Relaxed structures: RbTe

Hydrostatic pressure was applied to RbTe. The atoms and the lattice relaxed at each pressure.

RbTe (P-62m), relaxed in PBEsol (GPAW):
{"group": "P-62m", "cell": {"a": 9.901, "c": 6.437}, "sites": [["Rb", "3f", 0, 0.3217, 0], ["Rb", "3g", 0, 0.6554, 0.5], ["Te", "2e", 0, 0, 0.2834], ["Te", "4h", "1/3", "2/3", 0.2175]]}

RbTe (P-62m), at 0.5 GPa, relaxed in HSE06 (VASP):
{"group": "P-62m", "cell": {"a": 9.945, "c": 6.526}, "sites": [["Rb", "3f", 0, 0.3201, 0], ["Rb", "3g", 0, 0.6539, 0.5], ["Te", "2e", 0, 0, 0.2871], ["Te", "4h", "1/3", "2/3", 0.2139]]}

RbTe (P-62m), at 0.5 GPa, relaxed in PBEsol (GPAW):
{"group": "P-62m", "cell": {"a": 9.798, "c": 6.361}, "sites": [["Rb", "3f", 0, 0.3221, 0], ["Rb", "3g", 0, 0.6557, 0.5], ["Te", "2e", 0, 0, 0.2812], ["Te", "4h", "1/3", "2/3", 0.2197]]}

RbTe (P-62m), at 1 GPa, relaxed in HSE06 (VASP):
{"group": "P-62m", "cell": {"a": 9.855, "c": 6.43}, "sites": [["Rb", "3f", 0, 0.3209, 0], ["Rb", "3g", 0, 0.6546, 0.5], ["Te", "2e", 0, 0, 0.2841], ["Te", "4h", "1/3", "2/3", 0.2169]]}

RbTe (P-62m), at 1 GPa, relaxed in PBEsol (GPAW):
{"group": "P-62m", "cell": {"a": 9.708, "c": 6.3}, "sites": [["Rb", "3f", 0, 0.3224, 0], ["Rb", "3g", 0, 0.656, 0.5], ["Te", "2e", 0, 0, 0.2796], ["Te", "4h", "1/3", "2/3", 0.2214]]}

RbTe (P-62m), at 1 GPa, relaxed in r2SCAN (VASP):
{"group": "P-62m", "cell": {"a": 9.804, "c": 6.538}, "sites": [["Rb", "3f", 0, 0.3189, 0], ["Rb", "3g", 0, 0.6527, 0.5], ["Te", "2e", 0, 0, 0.287], ["Te", "4h", "1/3", "2/3", 0.2143]]}

RbTe (P-62m), at 2 GPa, relaxed in HSE06 (VASP):
{"group": "P-62m", "cell": {"a": 9.7, "c": 6.296}, "sites": [["Rb", "3f", 0, 0.3221, 0], ["Rb", "3g", 0, 0.6557, 0.5], ["Te", "2e", 0, 0, 0.2801], ["Te", "4h", "1/3", "2/3", 0.221]]}

RbTe (P-62m), at 2 GPa, relaxed in PBEsol (GPAW):
{"group": "P-62m", "cell": {"a": 9.555, "c": 6.207}, "sites": [["Rb", "3f", 0, 0.3229, 0], ["Rb", "3g", 0, 0.6565, 0.5], ["Te", "2e", 0, 0, 0.2771], ["Te", "4h", "1/3", "2/3", 0.224]]}

RbTe (P-62m), at 2 GPa, relaxed in r2SCAN (VASP):
{"group": "P-62m", "cell": {"a": 9.651, "c": 6.414}, "sites": [["Rb", "3f", 0, 0.3197, 0], ["Rb", "3g", 0, 0.6535, 0.5], ["Te", "2e", 0, 0, 0.2838], ["Te", "4h", "1/3", "2/3", 0.2177]]}
